Orthorhombic HfPt2 from first principles

This crystal was modelled from TaPt2 (Cmcm) by replacing Ta by Hf.

Method
The geometry is from r2SCAN (our DFT code, 500 eV cutoff) under symmetry constraints. Values from the hybrid HSE06 (our DFT code) follow a separate relaxation.

Computing times, on virtual CPUs of a shared AMD EPYC server
Method | k-points | One run
r2SCAN (our DFT code) | 10×10×8 | 94 s on 1 CPU
r2SCAN+SOC (our DFT code) | 10×10×8 | 1.8 min on 6 CPUs
MS-B86bl (VASP) | 10×10×8 | not given
HSE06 (our DFT code) | 8×8×7 | 46 s on 8 CPUs
One run is the wall time to compute the 6-atom cell from scratch, at fixed geometry with those k-points, plus any analysis of its bands, orbitals and charges, which differs between methods.

The plasma energy is the unscreened one, from the bands' slopes on the Fermi surface, which was sampled on a fine grid of its own, and not on the k-mesh. It is not the plasmon's energy, which is shifted by transitions between bands. Among metals that have been measured, Drude fits to optical data mostly come within 10% of such values for simple and noble metals. They are up to about 40% lower for transition metals and their compounds, and lower still for strongly correlated ones. The mean over directions is a root mean square. Spin-orbit coupling can matter with Hf and Pt: in tests on metals with 5d elements, it lowered the plasma energy by 5% typically and 17% at most. The resistivity is only the part that phonons cause in a perfect, ordered crystal, by the Boltzmann equation with harmonic phonons and no thermal expansion. In tests, half of 74 compounds measured 1.1 to 2 times r2SCAN's value, or 1.2 to 2.1 times PBEsol's, in part from their defects. A quarter measured more, carbides often several times as much, and a few about a third less than was computed. Spin-orbit coupling is left out, and can matter with Hf or Pt: in tests with Ta, W, Re, Ir and Pt, leaving it out put the resistivity 4 to 36% low. The mean over directions is the inverse of the mean conductivity, and is near a polycrystal's value. HSE06 tends to make a metal's bands too wide and its moments too large, so a GGA is often nearer to measurement.

Properties
Property | r2SCAN | HSE06
Formation energy (eV/atom) | −1.111 | −1.204
Volume per atom (Å³) | 17.09 | 17.08
Resistivity from phonons at 300 K (mean over directions), in μΩ cm | 31.8 | n/a
Drude plasma energy (mean over directions), in eV | 4.39 | n/a

It has no band gap in r2SCAN, and the states at the Fermi level are mainly Hf d and Pt d. It has none in HSE06 either. PBEsol in our DFT code disagrees on the resistivity from phonons at 300 K (mean over directions), giving 42.1 μΩ cm.

Stability
At 0 K, r2SCAN finds no imaginary vibration in a supercell of 162 atoms.

Structure
The crystal is orthorhombic (Cmcm). Its primitive cell in POSCAR format:
HfPt2
1.0
4.3392 -2.4487 0
4.3392 2.4487 0
0 0 4.8247
Hf Pt
2 4
Direct
0.7296 0.2704 0.25
0.2704 0.7296 0.75
0.3747 0.9487 0.25
0.6253 0.0513 0.75
0.9487 0.3747 0.75
0.0513 0.6253 0.25